Relaxed structures: Cr3Ga

In Cr3Ga, one Ga atom in 8 was replaced by Si, Zn or Ge. All runs used one cell of 32 atoms, in which the atoms and the lattice relaxed.

Si substituting for Ga in Cr3Ga (Pm-3n), 1 in 8, relaxed in PBEsol (VASP):
{"group": "Im-3", "cell": {"a": 9.048}, "sites": [["Cr", "24g", 0, 0.1239, 0.2475], ["Cr", "24g", 0, 0.3751, 0.2498], ["Ga", "6b", 0, 0, 0.5], ["Ga", "8c", 0.25, 0.25, 0.25], ["Si", "2a", 0, 0, 0]]}

Zn substituting for Ga in Cr3Ga (Pm-3n), 1 in 8, relaxed in PBEsol (VASP):
{"group": "Im-3", "cell": {"a": 9.063}, "sites": [["Cr", "24g", 0, 0.1248, 0.2494], ["Cr", "24g", 0, 0.3749, 0.25], ["Ga", "6b", 0, 0, 0.5], ["Ga", "8c", 0.25, 0.25, 0.25], ["Zn", "2a", 0, 0, 0]]}

Ge substituting for Ga in Cr3Ga (Pm-3n), 1 in 8, relaxed in PBEsol (VASP):
{"group": "Im-3", "cell": {"a": 9.071}, "sites": [["Cr", "24g", 0, 0.1253, 0.2498], ["Cr", "24g", 0, 0.3747, 0.2501], ["Ga", "6b", 0, 0, 0.5], ["Ga", "8c", 0.25, 0.25, 0.25], ["Ge", "2a", 0, 0, 0]]}
